Relaxed structures: GaS

Biaxial strain was applied to GaS in the (0001) plane. Positive strain is tensile. The atoms and the rest of the lattice relaxed, so that the only stress is the imposed one.

GaS (P63/mmc), -1.6% biaxial strain in the (0001) plane, relaxed in PBE+D3(BJ) (Quantum ESPRESSO):
{"group": "P6_3/mmc", "cell": {"a": 3.531, "c": 15.502}, "sites": [["Ga", "4f", "1/3", "2/3", 0.1712], ["S", "4f", "1/3", "2/3", 0.5991]]}

GaS (P63/mmc), -0.8% biaxial strain in the (0001) plane, relaxed in PBE+D3(BJ) (Quantum ESPRESSO):
{"group": "P6_3/mmc", "cell": {"a": 3.56, "c": 15.45}, "sites": [["Ga", "4f", "1/3", "2/3", 0.1708], ["S", "4f", "1/3", "2/3", 0.5994]]}

GaS (P63/mmc), +0.8% biaxial strain in the (0001) plane, relaxed in PBE+D3(BJ) (Quantum ESPRESSO):
{"group": "P6_3/mmc", "cell": {"a": 3.617, "c": 15.313}, "sites": [["Ga", "4f", "1/3", "2/3", 0.1701], ["S", "4f", "1/3", "2/3", 0.5999]]}

GaS (P63/mmc), +1.6% biaxial strain in the (0001) plane, relaxed in PBE+D3(BJ) (Quantum ESPRESSO):
{"group": "P6_3/mmc", "cell": {"a": 3.646, "c": 15.257}, "sites": [["Ga", "4f", "1/3", "2/3", 0.1697], ["S", "4f", "1/3", "2/3", 0.6002]]}

GaS (P63/mmc), +1.6% biaxial strain in the (0001) plane, other dimensions held, relaxed in PBE+D3(BJ) (Quantum ESPRESSO):
{"group": "P6_3/mmc", "cell": {"a": 3.646, "c": 15.389}, "sites": [["Ga", "4f", "1/3", "2/3", 0.1703], ["S", "4f", "1/3", "2/3", 0.6012]]}
